Computed properties of K2TeI2Br2 (Amm2)

K2TeI2Br2 was built from K2TeI4 (I4/mmm) by replacing 50% of the I by Br in an ordered pattern, then rearranging the Br and I atoms into a pattern of space group Amm2.

Method
VASP relaxed the cell in HSE06, with PBE PAW potentials (K_sv, Br, Te_GW, I_GW), a 450 eV cutoff, Gaussian smearing of 0.02 eV, 25% exact exchange screened at 0.2 1/Å, and energies, forces and stresses corrected to twice the k-points along each axis by r2SCAN's change. A copy was also relaxed with r2SCAN (VASP).

Computing times, on virtual CPUs of a shared Intel Xeon server
Method | k-points | One run
HSE06 (VASP) | 2×2×2 | 4.1 min on 12 CPUs
r2SCAN (VASP) | 3×3×3 | 4.2 min on 2 CPUs
One run is the wall time to compute the 14-atom cell from scratch, at fixed geometry with those k-points, plus any analysis of its bands, orbitals and charges, which differs between methods. Semilocal runs correct the energies, forces and stresses of HSE06 (VASP) for a coarse k-mesh, and a single run's time leaves them out.

Spin-orbit coupling is left out of the properties listed below, though the crystal holds I and Te. The formation energy's elemental references include the Br2 molecule and the I2 molecule. The HSE06 k-mesh is coarse, which can put its gap about 0.05 eV off.

Properties
Method | Band gap (eV) | Formation energy (eV/atom) | Volume per atom (Å³) | Harmonic-mean electron mass (m_e)
HSE06 | 2.43 | −1.141 | 42.40 | n/a
r2SCAN | 1.71 | −1.254 | 40.90 | 0.492

In HSE06 the gap is indirect; the valence edge is mainly Te p and I p; the conduction edge is mainly Te p and I p.

Stability
At 0 K, the machine-learned potential PET-OMAD-S finds a vibration that is very soft or unstable. In HSE06 another ordering, of space group Fmmm, lies 10 meV/atom lower.

Structure
The crystal is orthorhombic (Amm2). Its primitive cell in extended XYZ format, in Å:
14
Lattice="-8.1202 0.0362 0 0.0362 -8.1202 0 0 0 9.0017" pbc="T T T"
K 0.004 -4.026 2.312
K -4.026 0.004 6.69
K -4.026 0.004 2.312
K 0.004 -4.026 6.69
Te -8.041 -8.041 0
Te -4.029 -4.029 4.501
Br -6.094 -6.094 0
Br -2.063 -2.063 4.501
Br -5.981 -2.085 4.501
Br -2.085 -5.981 4.501
I -6.107 -6.107 4.501
I -2.032 -2.032 0
I -2.043 -6.026 0
I -6.026 -2.043 0